Relaxed structures: Sn2GeSiO8

The amount of Al in Sn2GeSiO8 was varied, by putting it in place of one Sn atom (site 2 of 2) in cells of 48 and 24 atoms. In each cell the atoms and the lattice relaxed.

Sn2GeSiO8 (Pm), relaxed in PBE (GPAW):
{"group": "Pm", "cell": {"a": 4.555, "b": 3.035, "c": 9.251, "beta": 90.48}, "sites": [["Ge", "1b", 0.497, 0.5, 0.733], ["O", "1a", 0.2889, 0, 0.6415], ["O", "1a", 0.3035, 0, 0.1624], ["O", "1a", 0.6776, 0, 0.8264], ["O", "1a", 0.7274, 0, 0.3704], ["O", "1b", 0.1748, 0.5, 0.4241], ["O", "1b", 0.2119, 0.5, 0.8856], ["O", "1b", 0.8002, 0.5, 0.0941], ["O", "1b", 0.811, 0.5, 0.5958], ["Si", "1a", 0.9999, 0, 0.5097], ["Sn", "1a", 0.0023, 0, 0.989], ["Sn", "1b", 0.5054, 0.5, 0.268]]}

Al substituting for Sn (site 2 of 2) in Sn2GeSiO8 (Pm), 12.5% Al, spin-polarized, relaxed in PBE (GPAW):
48
Lattice="4.5431 6.0172 -0.0287 4.5431 -6.0172 -0.0287 -4.4862 0 -9.1825" pbc="T T T"
O 3.649 1.504 -8.392
O -0.853 -1.519 -8.32
O 3.69 -1.49 -8.349
O -0.875 1.504 -8.265
O 1.474 -3.13 -7.686
O 1.422 -0.036 -7.709
O -3.069 0.121 -7.657
O 1.422 3.044 -7.709
Al 2.36 -4.513 -6.786
Sn 2.343 -1.576 -6.753
Sn 2.327 1.504 -6.776
Sn -2.2 -1.433 -6.724
O 3.301 -3.12 -5.837
O 3.332 -0.01 -5.828
O -1.242 0.111 -5.808
O 3.332 3.019 -5.828
O 0.869 -4.513 -5.367
O 5.347 -1.497 -5.36
O 0.803 -1.512 -5.332
O 0.834 1.504 -5.302
Si 4.528 -3.022 -4.57
Si 4.596 0.027 -4.594
Si 4.596 2.982 -4.594
Si -0.016 0.013 -4.541
O 3.692 -1.527 -3.766
O 3.721 1.504 -3.774
O 3.692 4.536 -3.766
O 3.72 -4.513 -3.717
O 1.329 -3.017 -3.315
O 1.329 -0.009 -3.332
O 5.872 0.009 -3.343
O 1.329 3.017 -3.332
Ge 2.272 -1.512 -2.469
Ge 2.264 1.504 -2.499
Ge 2.272 4.521 -2.469
Ge 2.281 -4.513 -2.437
O 3.103 -3.005 -1.6
O 3.092 0.003 -1.629
O 7.646 -0.004 -1.628
O 3.092 3.006 -1.629
O 5.515 -1.493 -1.077
O 0.967 1.504 -1.087
O 5.504 1.504 -1.075
O 0.972 -1.516 -1.048
Sn 4.612 -3.016 -0.078
Sn 4.528 0.011 -0.093
Sn 4.528 2.998 -0.093
Sn 0.069 0.007 -0.049

Al substituting for Sn (site 2 of 2) in Sn2GeSiO8 (Pm), 25% Al, spin-polarized, relaxed in PBE (GPAW):
24
Lattice="-4.5243 -2.9828 0.0361 4.5243 -2.9828 -0.0361 -0.0719 2.9828 9.178" pbc="T T T"
O -0.977 -4.474 0.849
O -0.903 -1.491 0.981
O 1.405 -3.087 1.53
O -3.119 -2.878 1.566
Sn 2.265 -1.491 2.437
Al -2.235 -1.491 2.45
O -1.304 -2.895 3.38
O -1.304 -0.087 3.38
O -3.754 -1.491 3.843
O 0.766 -1.491 3.881
Si -0.057 -2.99 4.611
Si -0.057 0.007 4.611
O 3.606 -1.491 5.385
O -0.885 -1.491 5.482
O 1.252 -2.998 5.856
O 1.252 0.016 5.856
Ge 2.182 -1.491 6.713
Ge -2.318 -1.491 6.758
O -1.497 0.015 7.602
O 3.027 -0.015 7.566
O 0.874 -1.491 8.111
O 0.913 1.491 8.147
Sn -4.557 -0.005 9.195
Sn -0.033 0.005 9.159
